Relaxed structures from a DFT study of interstitial Ti in La2O3 (P-3m1)

They can include metastable forms and reference structures, such as a clean host or a free molecule. Learned potentials proposed many of the starting structures, and made any amorphous part.

A periodic cell (La24O36Ti, charge +2, net moment 2 μB), relaxed in DD-RSH-CAM:
61
Lattice="7.8705 0 -6.1266 -3.9353 6.8161 -6.1266 3.9353 6.8161 6.1266" pbc="T T T"
Ti 3.936 6.818 -9.194
O 2.181 5.797 -8.273
O 5.698 5.809 -8.275
O 3.929 8.845 -8.272
La 3.943 4.406 -7.428
La 1.842 8.019 -7.429
La 6.023 8.029 -7.429
O 5.904 3.414 -6.128
O 0.003 6.817 -6.127
O 5.901 10.225 -6.128
O 3.937 6.815 -5.928
La 7.864 2.415 -4.83
La -1.84 5.617 -4.828
La 5.783 12.422 -4.828
La 2.019 5.692 -4.56
La 5.87 5.72 -4.56
La 3.92 9.04 -4.561
La 4.018 2.181 -4.538
La -0.12 9.065 -4.537
La 7.91 9.208 -4.538
O 6.108 1.011 -3.987
O 7.851 4.53 -3.952
O 0 4.57 -3.954
O -2.179 7.84 -3.988
O 5.951 7.99 -3.95
O 3.958 11.35 -3.953
O 7.878 11.606 -3.989
O 3.945 4.486 -3.949
O 1.913 7.975 -3.95
O 3.938 2.249 -2.177
O -0.009 2.333 -2.18
O 9.793 5.645 -2.178
O 1.961 5.69 -2.161
O 5.901 5.672 -2.161
O -0.022 9.101 -2.177
O 3.946 9.093 -2.161
O 7.892 9.107 -2.178
O 2.023 12.477 -2.178
La 1.917 1.129 -1.569
La 7.831 4.429 -1.593
La -0.081 4.639 -1.593
La 9.872 7.916 -1.57
La 0.018 11.41 -1.568
La 4.058 11.386 -1.593
La 3.916 4.545 -1.504
La 5.915 7.938 -1.505
La 1.978 7.972 -1.504
O 5.912 3.397 -0.058
O -0.015 6.815 -0.057
O 5.911 10.238 -0.057
O 3.937 6.819 -0.001
O 1.962 3.398 0.052
O 7.883 6.818 0.052
O 1.961 10.235 0.053
La 1.957 5.697 1.502
La 5.894 5.664 1.502
La 3.956 9.09 1.502
O 3.926 4.543 2.158
O 5.911 7.946 2.158
O 1.97 7.963 2.157
O 3.936 6.822 5.925

A periodic cell (La24O36Ti, charge +1, net moment 3 μB), relaxed in DD-RSH-CAM:
61
Lattice="7.8705 0 -6.1266 -3.9353 6.8161 -6.1266 3.9353 6.8161 6.1266" pbc="T T T"
Ti 3.936 6.818 -9.191
O 2.106 5.755 -8.304
O 5.771 5.765 -8.304
O 3.931 8.934 -8.303
La 3.942 4.445 -7.481
La 1.878 8.001 -7.481
La 5.989 8.009 -7.481
O 5.904 3.411 -6.128
O 0.002 6.819 -6.127
O 5.904 10.226 -6.128
O 3.936 6.816 -5.874
La 7.866 2.375 -4.776
La -1.877 5.636 -4.776
La 5.817 12.443 -4.776
La 4.007 2.199 -4.554
La 2.015 5.693 -4.559
La 5.871 5.716 -4.56
La 3.922 9.043 -4.56
La -0.098 9.065 -4.554
La 7.899 9.189 -4.553
O 6.036 1.054 -3.954
O 7.852 4.536 -3.957
O 0.002 4.567 -3.958
O -2.104 7.88 -3.953
O 3.954 11.349 -3.958
O 7.876 11.518 -3.955
O 3.944 4.491 -3.935
O 1.918 7.973 -3.935
O 5.946 7.987 -3.935
O -0.008 2.328 -2.196
O 3.935 2.252 -2.174
O 9.798 5.649 -2.195
O 1.965 5.69 -2.154
O 5.899 5.676 -2.154
O -0.017 9.103 -2.173
O 3.944 9.09 -2.155
O 7.891 9.1 -2.173
O 2.019 12.479 -2.194
La 1.921 1.128 -1.572
La 7.843 4.448 -1.577
La -0.07 4.621 -1.576
La 9.872 7.919 -1.571
La 0.016 11.407 -1.571
La 4.035 11.386 -1.576
La 3.921 4.536 -1.501
La 5.919 7.947 -1.501
La 1.968 7.972 -1.502
O 1.963 3.395 0.041
O 5.913 3.399 -0.048
O -0.013 6.815 -0.047
O 3.937 6.819 -0.001
O 7.883 6.819 0.042
O 1.958 10.236 0.042
O 5.908 10.239 -0.047
La 1.953 5.689 1.497
La 5.904 5.664 1.499
La 3.952 9.099 1.497
O 1.972 7.959 2.15
O 3.928 4.546 2.151
O 5.907 7.947 2.15
O 3.936 6.82 5.871

A periodic cell (La24O36Ti, net moment 2 μB), relaxed in DD-RSH-CAM:
61
Lattice="7.8705 0 -6.1266 -3.9353 6.8161 -6.1266 3.9353 6.8161 6.1266" pbc="T T T"
Ti 3.947 6.796 -9.199
O 2.116 5.757 -8.287
O 5.793 5.754 -8.307
O 3.995 8.888 -8.313
La 1.887 8.069 -7.554
La 3.946 4.444 -7.474
La 6.017 7.991 -7.469
O 1.993 10.204 -6.168
O 5.891 3.421 -6.105
O -0.019 6.806 -6.11
O 5.933 10.19 -6.113
O 3.973 6.827 -5.849
La -1.868 5.613 -4.762
La 5.818 12.417 -4.807
La 7.809 2.427 -4.701
La 1.995 5.721 -4.583
La 3.93 9.03 -4.572
La -0.116 9.053 -4.577
La 4.052 2.229 -4.512
La 5.849 5.679 -4.518
La 7.898 9.174 -4.547
O 6.055 0.976 -3.955
O 7.913 4.623 -3.983
O -2.114 7.867 -3.988
O 3.957 11.347 -3.966
O 3.862 4.519 -3.943
O 0.014 4.558 -3.943
O 1.913 7.985 -3.939
O 5.952 7.989 -3.916
O 7.879 11.5 -3.936
O -0.026 2.318 -2.188
O 9.804 5.634 -2.205
O 1.966 5.702 -2.15
O -0.017 9.097 -2.202
O 3.938 9.106 -2.162
O 7.897 9.1 -2.16
O 2.02 12.472 -2.213
O 3.838 2.219 -2.138
O 5.88 5.748 -2.117
La 7.789 4.435 -1.612
La -0.039 4.604 -1.556
La 9.861 7.89 -1.555
La 0.012 11.401 -1.589
La 4.048 11.405 -1.588
La 1.882 1.108 -1.547
La 3.945 4.513 -1.539
La 1.967 7.972 -1.511
La 5.914 7.981 -1.486
O 0.02 6.862 -0.066
O 5.898 10.255 -0.072
O 1.916 3.422 0.032
O 7.9 6.807 0.049
O 3.936 6.869 0.023
O 1.957 10.246 0.041
La 1.984 5.702 1.479
La 5.918 5.68 1.49
La 3.958 9.09 1.508
O 3.944 4.537 2.121
O 5.906 7.949 2.15
O 1.976 7.967 2.165
O 3.899 6.757 5.842

A periodic cell (La24O36Ti, charge -1, net moment 1 μB), relaxed in DD-RSH-CAM:
61
Lattice="7.8705 0 -6.1266 -3.9353 6.8161 -6.1266 3.9353 6.8161 6.1266" pbc="T T T"
Ti 3.979 6.839 -9.187
O 2.213 5.824 -8.285
O 5.78 5.774 -8.292
O 3.95 8.945 -8.275
La 3.912 4.414 -7.506
La 1.824 8.019 -7.543
La 6.003 8.007 -7.461
O 5.977 3.405 -6.13
O -0.001 6.856 -6.148
O 5.9 10.203 -6.118
O 3.958 6.791 -5.835
La 7.912 2.402 -4.776
La -1.871 5.654 -4.818
La 2.033 5.683 -4.592
La 5.862 5.671 -4.558
La -0.077 9.086 -4.568
La 5.756 12.412 -4.643
La 4.017 2.116 -4.547
La 3.952 9.012 -4.542
La 7.847 9.251 -4.497
O 6.133 1.079 -3.968
O 3.943 4.478 -3.955
O -0.003 4.576 -3.985
O 3.828 11.267 -4.014
O 7.863 4.546 -3.917
O -2.074 7.894 -3.946
O 5.972 7.904 -3.944
O 1.911 7.956 -3.947
O 7.935 11.588 -3.945
O 0.014 2.331 -2.212
O 3.896 2.351 -2.174
O 9.798 5.642 -2.175
O 1.954 5.679 -2.194
O -0.022 9.099 -2.181
O 1.967 12.42 -2.187
O 5.894 5.692 -2.131
O 3.875 9.049 -2.135
O 7.964 9.038 -2.115
La 4.091 11.405 -1.652
La 1.97 1.076 -1.629
La -0.08 4.619 -1.594
La 7.835 4.464 -1.532
La 3.919 4.569 -1.5
La 1.941 7.949 -1.503
La 9.92 7.9 -1.544
La 5.91 8.019 -1.535
La 0.003 11.393 -1.543
O 5.851 3.4 -0.067
O -0.003 6.782 -0.087
O 5.879 10.256 -0.057
O 3.839 6.822 -0.003
O 7.889 6.782 0.041
O 1.974 3.449 0.077
O 1.892 10.228 0.077
La 1.959 5.698 1.519
La 5.912 5.688 1.515
La 3.899 9.112 1.479
O 5.837 7.983 2.094
O 3.916 4.55 2.163
O 1.953 7.962 2.169
O 4.016 6.831 5.836

A periodic cell (La24O36Ti, charge -2), relaxed in DD-RSH-CAM:
61
Lattice="7.8705 0 -6.1266 -3.9353 6.8161 -6.1266 3.9353 6.8161 6.1266" pbc="T T T"
O 6.034 5.763 -8.411
O 2.016 5.656 -8.34
O 3.962 9.064 -8.336
La 4.081 4.611 -7.703
La 1.954 7.94 -7.74
La 5.906 7.954 -7.473
O 0.021 6.808 -6.486
O 5.796 3.433 -6.169
O 5.981 10.297 -6.167
O 7.82 0.08 -6.112
O 3.952 6.798 -6.141
O 2.084 10.22 -6.119
O 7.854 6.833 -5.801
La -2.051 5.628 -4.814
La 2.014 5.652 -4.82
La 0.01 9.191 -4.816
La 5.911 12.487 -4.65
La 8.013 2.184 -4.598
La 3.952 2.305 -4.641
La 3.795 9.026 -4.593
La 5.922 5.695 -4.543
La 7.845 9.061 -4.543
O 5.91 1.144 -3.991
O 7.861 4.482 -3.956
O 3.931 4.554 -3.958
O -0.003 4.719 -3.961
O -1.768 7.842 -3.985
O 1.813 7.869 -3.965
O 3.942 11.361 -3.99
O 7.86 11.355 -3.957
O 5.842 7.983 -3.936
Ti 0 6.82 -3.114
O 1.788 5.796 -2.272
O -0.006 8.951 -2.283
O 0.015 2.276 -2.192
O 3.951 2.343 -2.2
O 5.898 5.679 -2.161
O 9.825 5.69 -2.167
O 3.908 9.092 -2.204
O 7.855 9.092 -2.163
O 1.923 12.48 -2.197
La 2.015 1.124 -1.601
La 3.788 4.655 -1.573
La -0.02 11.226 -1.584
La 3.947 11.394 -1.614
La 7.86 4.501 -1.527
La 5.875 7.975 -1.513
La 9.862 7.969 -1.516
La -0.007 4.512 -1.344
La 1.993 7.986 -1.341
O 1.978 3.439 -0.012
O 3.974 6.753 -0.044
O 7.869 6.822 -0.002
O 5.818 10.145 0.005
O 1.932 10.221 -0.012
La 5.887 5.69 1.483
La 3.948 9.237 1.548
La 1.93 5.716 1.573
O 5.913 7.96 2.146
O 3.932 4.579 2.163
O 2.017 7.989 2.179

A periodic cell (La24O36Ti, charge -2), relaxed in HSE06:
61
Lattice="7.8705 0 -6.1266 -3.9353 6.8161 -6.1266 3.9353 6.8161 6.1266" pbc="T T T"
O 2.041 5.684 -8.311
O 6.059 5.858 -8.329
O 3.976 9.053 -8.323
La 4.07 4.526 -7.734
La 1.933 7.957 -7.692
La 5.817 8.025 -7.368
O 0.041 6.832 -6.438
O 5.964 10.299 -6.251
O 5.87 3.369 -6.195
O 7.838 0.033 -6.079
O 2.036 3.406 -6.074
O 3.935 6.825 -6.118
O 2.05 10.198 -6.099
O 7.783 6.837 -5.878
La 2.127 5.634 -4.782
La 0.026 9.26 -4.773
La 3.945 2.261 -4.662
La -2.073 5.563 -4.746
La 5.902 12.52 -4.671
La 7.979 2.178 -4.587
La 7.921 9.079 -4.565
La 5.906 5.737 -4.532
La 3.757 9.05 -4.485
O -1.779 7.845 -4.061
O 5.918 1.155 -3.962
O 3.962 4.477 -3.973
O 7.841 4.471 -3.955
O 0.042 4.745 -4.001
O 1.675 7.792 -3.987
O 5.891 8.041 -3.996
O 3.986 11.402 -3.984
O 7.791 11.369 -3.974
Ti -0.039 6.831 -3.093
O 0.081 2.194 -2.217
O 3.94 2.356 -2.175
O 9.822 5.682 -2.216
O -0.086 8.898 -2.211
O 7.834 9.039 -2.165
O 1.914 12.539 -2.187
O 5.95 5.639 -2.142
O 1.685 5.788 -2.145
O 4.041 9.197 -2.101
La 3.816 4.718 -1.608
La 9.859 7.962 -1.573
La -0.006 11.238 -1.631
La 3.944 11.449 -1.586
La 2.044 1.129 -1.546
La 7.898 4.516 -1.506
La 5.866 7.929 -1.528
La 2.083 8.053 -1.482
La -0.099 4.376 -1.442
O 3.944 6.798 -0.086
O 1.899 3.411 -0.007
O 7.927 6.787 -0.006
O 1.944 10.236 -0.019
La 5.897 5.647 1.515
La 1.865 5.701 1.476
La 3.942 9.202 1.544
O 3.847 4.628 2.111
O 2.032 7.919 2.113
O 5.925 7.944 2.122

A periodic cell (La24O36Ti, charge +3, net moment 1 μB), relaxed in HSE06:
61
Lattice="7.8705 0 -6.1266 -3.9353 6.8161 -6.1266 3.9353 6.8161 6.1266" pbc="T T T"
Ti 3.634 6.61 -9.163
O 5.415 5.726 -8.352
O 3.754 8.647 -8.344
O 2.397 5.896 -8.011
La 5.917 7.93 -7.481
La 4.02 4.346 -7.013
La 1.845 8.08 -7.033
O 6.033 3.342 -6.151
O 7.761 6.696 -6.2
O 0 6.729 -6.138
O 5.741 10.05 -6.14
O 4.11 6.905 -5.763
La 5.711 12.394 -5.258
La 7.904 2.349 -4.844
La -1.844 5.635 -4.822
La 2.01 5.668 -4.495
La 5.944 5.798 -4.492
La -0.154 9.1 -4.455
La 4.017 9.07 -4.48
La 7.886 9.296 -4.485
La 4.104 2.063 -4.415
O 6.179 0.793 -4.167
O 7.727 11.754 -4.232
O 3.985 4.424 -4.047
O -2.123 7.854 -3.973
O 1.888 8 -4.042
O 4.077 11.436 -3.952
O 7.892 4.473 -3.918
O -0.011 4.608 -3.899
O 6.037 8.033 -3.803
O 0.014 2.347 -2.245
O 1.994 5.71 -2.156
O 2.062 12.453 -2.213
O 4.057 2.226 -2.082
O 5.909 5.674 -2.125
O -0.032 9.088 -2.134
O 3.921 9.114 -2.103
O 7.927 9.242 -2.117
O 9.758 5.62 -1.985
La 1.932 1.127 -1.565
La 7.775 4.322 -1.63
La 9.909 7.983 -1.604
La 0.094 11.414 -1.556
La 4.107 11.424 -1.591
La -0.05 4.608 -1.547
La 3.933 4.558 -1.484
La 1.969 7.989 -1.478
La 5.954 7.973 -1.423
O 1.929 3.458 0.017
O 5.955 3.488 -0.022
O 3.912 6.796 0.04
O 5.824 10.266 -0.029
O 7.769 6.922 0.071
O 1.945 10.263 0.071
La 1.957 5.699 1.528
La 5.919 5.68 1.508
La 3.963 9.113 1.492
O 1.92 7.972 2.146
O 3.905 4.56 2.202
O 5.944 7.972 2.18
O 4.047 6.909 5.78

A periodic cell (La24O36Ti, charge -2), relaxed in DD-RSH-CAM:
61
Lattice="7.8705 0 -6.1266 -3.9353 6.8161 -6.1266 3.9353 6.8161 6.1266" pbc="T T T"
O 2.025 5.653 -8.336
O 6.065 5.844 -8.338
O 3.922 9.081 -8.319
La 4.1 4.543 -7.762
La 1.939 7.921 -7.72
La 5.806 8.023 -7.469
O 0.055 6.799 -6.445
O 5.845 3.415 -6.178
O 5.92 10.252 -6.226
O 7.864 0.044 -6.077
O 1.947 3.386 -6.064
O 3.936 6.815 -6.148
O 2.025 10.236 -6.118
O 7.817 6.837 -5.859
La 2.065 5.62 -4.828
La -2.065 5.574 -4.746
La 0.045 9.24 -4.734
La 5.911 12.526 -4.676
La 7.993 2.186 -4.589
La 3.938 2.288 -4.636
La 5.925 5.718 -4.575
La 7.874 9.055 -4.558
La 3.769 9.104 -4.535
O 5.905 1.157 -3.987
O 7.835 4.491 -3.963
O 3.94 4.557 -3.969
O 0.046 4.758 -3.969
O -1.781 7.84 -4.02
O 1.804 7.8 -3.968
O 5.841 7.987 -3.96
O 3.993 11.41 -3.998
O 7.792 11.353 -4.014
Ti 0 6.82 -3.091
O 0.077 2.206 -2.177
O 3.96 2.337 -2.201
O 5.899 5.673 -2.179
O 9.818 5.702 -2.174
O 1.789 5.793 -2.168
O -0.046 8.877 -2.209
O 7.813 9.049 -2.167
O 4.007 9.1 -2.155
O 1.919 12.534 -2.175
La 2.043 1.122 -1.552
La 3.82 4.642 -1.571
La 9.857 7.991 -1.564
La -0.009 11.238 -1.625
La 3.93 11.403 -1.61
La 7.869 4.533 -1.534
La 5.893 7.935 -1.493
La -0.05 4.417 -1.429
La 2.056 8.064 -1.424
O 3.937 6.786 -0.094
O 1.969 3.425 -0.024
O 7.868 6.826 -0.013
O 1.959 10.223 -0.02
La 1.89 5.697 1.52
La 5.89 5.658 1.525
La 3.935 9.215 1.583
O 3.867 4.637 2.138
O 2.015 7.923 2.14
O 5.919 7.948 2.142

A periodic cell (La24O36Ti, charge +3, net moment 1 μB), relaxed in DD-RSH-CAM:
61
Lattice="7.8705 0 -6.1266 -3.9353 6.8161 -6.1266 3.9353 6.8161 6.1266" pbc="T T T"
Ti 3.629 6.609 -9.16
O 5.404 5.737 -8.35
O 3.754 8.638 -8.342
O 2.398 5.898 -8
La 5.919 7.933 -7.48
La 4.02 4.347 -7.011
La 1.841 8.078 -7.031
O 6.035 3.339 -6.154
O 7.752 6.687 -6.204
O -0.003 6.728 -6.136
O 5.735 10.049 -6.14
O 4.115 6.907 -5.756
La 5.707 12.393 -5.264
La 7.902 2.348 -4.842
La -1.843 5.638 -4.816
La 2.009 5.667 -4.491
La 5.944 5.801 -4.488
La 4.02 9.066 -4.478
La 7.887 9.303 -4.472
La 4.105 2.059 -4.409
La -0.154 9.099 -4.446
O 6.182 0.786 -4.172
O 7.722 11.765 -4.237
O 3.985 4.424 -4.051
O -2.127 7.856 -3.972
O 1.888 8 -4.046
O 4.079 11.435 -3.957
O 7.892 4.469 -3.914
O -0.012 4.61 -3.894
O 6.04 8.035 -3.8
O 0.015 2.345 -2.25
O 1.997 5.71 -2.16
O 2.063 12.452 -2.219
O 4.059 2.224 -2.083
O 5.908 5.673 -2.127
O -0.031 9.087 -2.134
O 3.923 9.114 -2.106
O 7.929 9.246 -2.115
O 9.758 5.62 -1.976
La 1.929 1.123 -1.573
La 7.773 4.32 -1.634
La 9.913 7.985 -1.608
La 0.099 11.416 -1.561
La 4.113 11.428 -1.599
La -0.041 4.604 -1.548
La 3.935 4.557 -1.49
La 1.973 7.99 -1.485
La 5.957 7.973 -1.426
O 1.922 3.458 0.016
O 5.957 3.486 -0.027
O 3.91 6.795 0.04
O 5.824 10.269 -0.03
O 7.769 6.924 0.075
O 1.94 10.268 0.076
La 1.956 5.698 1.535
La 5.918 5.678 1.51
La 3.964 9.116 1.495
O 1.919 7.971 2.148
O 3.902 4.558 2.204
O 5.946 7.97 2.179
O 4.051 6.913 5.77
